Relaxed structures: HfTa2MoC4

The amount of Sn in HfTa2MoC4 was varied, by putting it in place of one Ta atom (site 1 of 2) in cells of 64, 40 and 16 atoms. In each cell the atoms and the lattice relaxed.

HfTa2MoC4 (I-4m2), relaxed in PBEsol:
{"group": "I-4m2", "cell": {"a": 4.454, "c": 8.883}, "sites": [["C", "4e", 0, 0, 0.2522], ["C", "4f", 0, 0.5, 0.5028], ["Hf", "2a", 0, 0, 0], ["Mo", "2c", 0, 0.5, 0.25], ["Ta", "2b", 0, 0, 0.5], ["Ta", "2d", 0, 0.5, 0.75]]}

HfTa2MoC4 (I-4m2), relaxed in r2SCAN+rVV10+SOC:
{"group": "I-4m2", "cell": {"a": 4.471, "c": 8.918}, "sites": [["C", "4e", 0, 0, 0.2523], ["C", "4f", 0, 0.5, 0.5043], ["Hf", "2a", 0, 0, 0], ["Mo", "2c", 0, 0.5, 0.25], ["Ta", "2b", 0, 0, 0.5], ["Ta", "2d", 0, 0.5, 0.75]]}

HfTa2MoC4 (I-4m2), relaxed in HSE06:
{"group": "I-4m2", "cell": {"a": 4.463, "c": 8.913}, "sites": [["C", "4e", 0, 0, 0.2526], ["C", "4f", 0, 0.5, 0.5046], ["Hf", "2a", 0, 0, 0], ["Mo", "2c", 0, 0.5, 0.25], ["Ta", "2b", 0, 0, 0.5], ["Ta", "2d", 0, 0.5, 0.75]]}

Sn substituting for Ta (site 1 of 2) in HfTa2MoC4 (I-4m2), 6.25% Sn, relaxed in r2SCAN:
{"group": "I-4m2", "cell": {"a": 8.993, "c": 17.909}, "sites": [["C", "4e", 0, 0, 0.1251], ["C", "4e", 0, 0, 0.3764], ["C", "4f", 0, 0.5, 0.124], ["C", "4f", 0, 0.5, 0.6242], ["C", "8i", 0, 0.2502, 0.252], ["C", "8i", 0, 0.2503, 0.752], ["C", "8i", 0, 0.2506, 0.4981], ["C", "8i", 0, 0.2554, 0.9987], ["C", "16j", 0.2493, 0.2496, 0.1262], ["Hf", "2c", 0, 0.5, 0.25], ["Hf", "2d", 0, 0.5, 0.75], ["Hf", "4e", 0, 0, 0.2505], ["Hf", "8g", 0.2488, 0.2488, 0.5], ["Mo", "8i", 0, 0.2656, 0.6239], ["Mo", "8i", 0, 0.271, 0.1266], ["Sn", "2a", 0, 0, 0], ["Ta", "2b", 0, 0, 0.5], ["Ta", "4f", 0, 0.5, 0.5007], ["Ta", "8h", 0.2485, 0.2515, 0.25], ["Ta", "8i", 0, 0.2439, 0.3754], ["Ta", "8i", 0, 0.2485, 0.874]]}

Sn substituting for Ta (site 1 of 2) in HfTa2MoC4 (I-4m2), 6.25% Sn, relaxed in PBEsol:
{"group": "I-4m2", "cell": {"a": 8.934, "c": 17.798}, "sites": [["C", "4e", 0, 0, 0.1253], ["C", "4e", 0, 0, 0.3764], ["C", "4f", 0, 0.5, 0.1241], ["C", "4f", 0, 0.5, 0.6242], ["C", "8i", 0, 0.2502, 0.2515], ["C", "8i", 0, 0.2503, 0.7512], ["C", "8i", 0, 0.2507, 0.4987], ["C", "8i", 0, 0.2552, 0.9994], ["C", "16j", 0.2495, 0.2497, 0.1262], ["Hf", "2c", 0, 0.5, 0.25], ["Hf", "2d", 0, 0.5, 0.75], ["Hf", "4e", 0, 0, 0.2507], ["Hf", "8g", 0.2487, 0.2487, 0.5], ["Mo", "8i", 0, 0.262, 0.6242], ["Mo", "8i", 0, 0.2667, 0.1268], ["Sn", "2a", 0, 0, 0], ["Ta", "2b", 0, 0, 0.5], ["Ta", "4f", 0, 0.5, 0.5003], ["Ta", "8h", 0.2491, 0.2509, 0.25], ["Ta", "8i", 0, 0.2466, 0.3753], ["Ta", "8i", 0, 0.2502, 0.874]]}

Sn substituting for Ta (site 1 of 2) in HfTa2MoC4 (I-4m2), 6.25% Sn, relaxed in r2SCAN+rVV10+SOC:
{"group": "I-4m2", "cell": {"a": 8.972, "c": 17.867}, "sites": [["C", "4e", 0, 0, 0.1251], ["C", "4e", 0, 0, 0.3763], ["C", "4f", 0, 0.5, 0.124], ["C", "4f", 0, 0.5, 0.6242], ["C", "8i", 0, 0.2501, 0.252], ["C", "8i", 0, 0.2503, 0.752], ["C", "8i", 0, 0.2507, 0.4981], ["C", "8i", 0, 0.2553, 0.9987], ["C", "16j", 0.2492, 0.2496, 0.1262], ["Hf", "2c", 0, 0.5, 0.25], ["Hf", "2d", 0, 0.5, 0.75], ["Hf", "4e", 0, 0, 0.2505], ["Hf", "8g", 0.2487, 0.2487, 0.5], ["Mo", "8i", 0, 0.2649, 0.6239], ["Mo", "8i", 0, 0.2703, 0.1267], ["Sn", "2a", 0, 0, 0], ["Ta", "2b", 0, 0, 0.5], ["Ta", "4f", 0, 0.5, 0.5006], ["Ta", "8h", 0.2486, 0.2514, 0.25], ["Ta", "8i", 0, 0.2445, 0.3754], ["Ta", "8i", 0, 0.2489, 0.874]]}

Sn substituting for Ta (site 1 of 2) in HfTa2MoC4 (I-4m2), 6.25% Sn, relaxed in HSE06:
{"group": "I-4m2", "cell": {"a": 8.964, "c": 17.836}, "sites": [["C", "4e", 0, 0, 0.1249], ["C", "4e", 0, 0, 0.3765], ["C", "4f", 0, 0.5, 0.1241], ["C", "4f", 0, 0.5, 0.624], ["C", "8i", 0, 0.2502, 0.252], ["C", "8i", 0, 0.2504, 0.7521], ["C", "8i", 0, 0.2507, 0.4981], ["C", "8i", 0, 0.2553, 0.9988], ["C", "16j", 0.2493, 0.2496, 0.1263], ["Hf", "2c", 0, 0.5, 0.25], ["Hf", "2d", 0, 0.5, 0.75], ["Hf", "4e", 0, 0, 0.2507], ["Hf", "8g", 0.2488, 0.2488, 0.5], ["Mo", "8i", 0, 0.2672, 0.6237], ["Mo", "8i", 0, 0.272, 0.1266], ["Sn", "2a", 0, 0, 0], ["Ta", "2b", 0, 0, 0.5], ["Ta", "4f", 0, 0.5, 0.5005], ["Ta", "8h", 0.2488, 0.2512, 0.25], ["Ta", "8i", 0, 0.2445, 0.3754], ["Ta", "8i", 0, 0.248, 0.8743]]}

Sn substituting for Ta (site 1 of 2) in HfTa2MoC4 (I-4m2), 10% Sn, relaxed in r2SCAN:
{"group": "I-4", "cell": {"a": 10.051, "c": 8.983}, "sites": [["C", "4e", 0, 0, 0.2516], ["C", "4f", 0, 0.5, 0.0044], ["C", "8g", 0.0974, 0.7013, 0.248], ["C", "8g", 0.1005, 0.7028, 0.7528], ["C", "8g", 0.1011, 0.1998, 0.9946], ["C", "8g", 0.1023, 0.2058, 0.5027], ["Hf", "2a", 0, 0, 0], ["Hf", "8g", 0.0999, 0.7004, 0.5015], ["Mo", "2d", 0, 0.5, 0.75], ["Mo", "8g", 0.1, 0.2112, 0.2391], ["Sn", "2b", 0, 0, 0.5], ["Ta", "2c", 0, 0.5, 0.25], ["Ta", "8g", 0.097, 0.6996, 0.9986], ["Ta", "8g", 0.0984, 0.202, 0.7554]]}

Sn substituting for Ta (site 1 of 2) in HfTa2MoC4 (I-4m2), 10% Sn, relaxed in PBEsol:
{"group": "I-4", "cell": {"a": 9.99, "c": 8.922}, "sites": [["C", "4e", 0, 0, 0.2515], ["C", "4f", 0, 0.5, 0.0031], ["C", "8g", 0.0975, 0.7013, 0.2481], ["C", "8g", 0.1001, 0.702, 0.7525], ["C", "8g", 0.1012, 0.1996, 0.9957], ["C", "8g", 0.1025, 0.2056, 0.5009], ["Hf", "2a", 0, 0, 0], ["Hf", "8g", 0.0999, 0.6998, 0.5011], ["Mo", "2d", 0, 0.5, 0.75], ["Mo", "8g", 0.1012, 0.2084, 0.2403], ["Sn", "2b", 0, 0, 0.5], ["Ta", "2c", 0, 0.5, 0.25], ["Ta", "8g", 0.0968, 0.7008, 0.9993], ["Ta", "8g", 0.0998, 0.2016, 0.7544]]}

Sn substituting for Ta (site 1 of 2) in HfTa2MoC4 (I-4m2), 10% Sn, relaxed in r2SCAN+rVV10+SOC:
{"group": "I-4", "cell": {"a": 10.026, "c": 8.963}, "sites": [["C", "4e", 0, 0, 0.2516], ["C", "4f", 0, 0.5, 0.0045], ["C", "8g", 0.0974, 0.7014, 0.2481], ["C", "8g", 0.1005, 0.7029, 0.7526], ["C", "8g", 0.1011, 0.1997, 0.9946], ["C", "8g", 0.1023, 0.2056, 0.5026], ["Hf", "2a", 0, 0, 0], ["Hf", "8g", 0.0999, 0.7003, 0.5015], ["Mo", "2d", 0, 0.5, 0.75], ["Mo", "8g", 0.1002, 0.2108, 0.2393], ["Sn", "2b", 0, 0, 0.5], ["Ta", "2c", 0, 0.5, 0.25], ["Ta", "8g", 0.097, 0.6997, 0.9986], ["Ta", "8g", 0.0986, 0.202, 0.7552]]}

Sn substituting for Ta (site 1 of 2) in HfTa2MoC4 (I-4m2), 10% Sn, relaxed in HSE06:
{"group": "I-4", "cell": {"a": 10.016, "c": 8.95}, "sites": [["C", "4e", 0, 0, 0.2521], ["C", "4f", 0, 0.5, 0.0048], ["C", "8g", 0.0967, 0.7017, 0.2479], ["C", "8g", 0.101, 0.1999, 0.9944], ["C", "8g", 0.1012, 0.7039, 0.7531], ["C", "8g", 0.1022, 0.2059, 0.5024], ["Hf", "2a", 0, 0, 0], ["Hf", "8g", 0.1001, 0.7003, 0.5018], ["Mo", "2d", 0, 0.5, 0.75], ["Mo", "8g", 0.0996, 0.2132, 0.2394], ["Sn", "2b", 0, 0, 0.5], ["Ta", "2c", 0, 0.5, 0.25], ["Ta", "8g", 0.0971, 0.699, 0.9982], ["Ta", "8g", 0.0973, 0.2022, 0.7551]]}

Sn substituting for Ta (site 1 of 2) in HfTa2MoC4 (I-4m2), 25% Sn, relaxed in r2SCAN:
16
Lattice="-2.2658 2.2658 -4.4796 2.2658 -2.2658 -4.4796 -4.5552 -4.5552 0" pbc="T T T"
C -2.278 -2.278 -6.741
C 0 0 -6.711
C -2.234 -4.548 -4.504
Hf -2.278 -2.278 -4.48
C -0.008 -2.322 -4.455
C -4.548 -2.234 -4.455
C -2.322 -0.008 -4.504
Sn 0 0 -4.48
Mo -2.101 -4.367 -2.24
Ta -4.601 -2.335 -2.24
C -2.278 -2.278 -2.218
Ta 0.046 -2.22 -2.24
Mo -2.454 -0.188 -2.24
C 0 0 -2.248
Ta -2.278 -2.278 0
Hf 0 0 0

Sn substituting for Ta (site 1 of 2) in HfTa2MoC4 (I-4m2), 25% Sn, relaxed in PBEsol:
16
Lattice="-2.2515 2.2515 -4.4566 2.2515 -2.2515 -4.4566 -4.521 -4.521 0" pbc="T T T"
C -2.26 -2.26 -6.706
C 0 0 -6.678
C -2.216 -4.516 -4.468
Hf -2.26 -2.26 -4.457
C -2.304 -0.005 -4.468
Sn 0 0 -4.457
C -0.005 -2.304 -4.445
C -4.516 -2.216 -4.445
Mo -2.104 -4.356 -2.228
Ta -4.551 -2.299 -2.228
C -2.26 -2.26 -2.208
Ta 0.03 -2.222 -2.228
Mo -2.417 -0.165 -2.228
C 0 0 -2.235
Ta -2.26 -2.26 0
Hf 0 0 0

Sn substituting for Ta (site 1 of 2) in HfTa2MoC4 (I-4m2), 25% Sn, relaxed in r2SCAN+rVV10+SOC:
16
Lattice="-2.2598 2.2598 -4.4709 2.2598 -2.2598 -4.4709 -4.542 -4.542 0" pbc="T T T"
C -2.271 -2.271 -6.728
C 0 0 -6.699
C -2.229 -4.535 -4.495
Hf -2.271 -2.271 -4.471
C -2.313 -0.007 -4.495
Sn 0 0 -4.471
C -0.007 -2.313 -4.446
C -4.535 -2.229 -4.446
Mo -2.1 -4.36 -2.235
Ta -4.585 -2.325 -2.235
C -2.271 -2.271 -2.214
Ta 0.043 -2.217 -2.235
Mo -2.442 -0.182 -2.235
C 0 0 -2.243
Ta -2.271 -2.271 0
Hf 0 0 0

Sn substituting for Ta (site 1 of 2) in HfTa2MoC4 (I-4m2), 25% Sn, relaxed in HSE06:
16
Lattice="-2.2564 2.2564 -4.4598 2.2564 -2.2564 -4.4598 -4.5438 -4.5438 0" pbc="T T T"
C -2.272 -2.272 -6.712
C 0 0 -6.677
C -2.23 -4.533 -4.486
Hf -2.272 -2.272 -4.46
C -2.314 -0.011 -4.486
Sn 0 0 -4.46
C -0.011 -2.314 -4.434
C -4.533 -2.23 -4.434
Mo -2.094 -4.35 -2.23
Ta -4.589 -2.333 -2.23
C -2.272 -2.272 -2.208
Ta 0.045 -2.211 -2.23
Mo -2.45 -0.193 -2.23
C 0 0 -2.242
Ta -2.272 -2.272 0
Hf 0 0 0
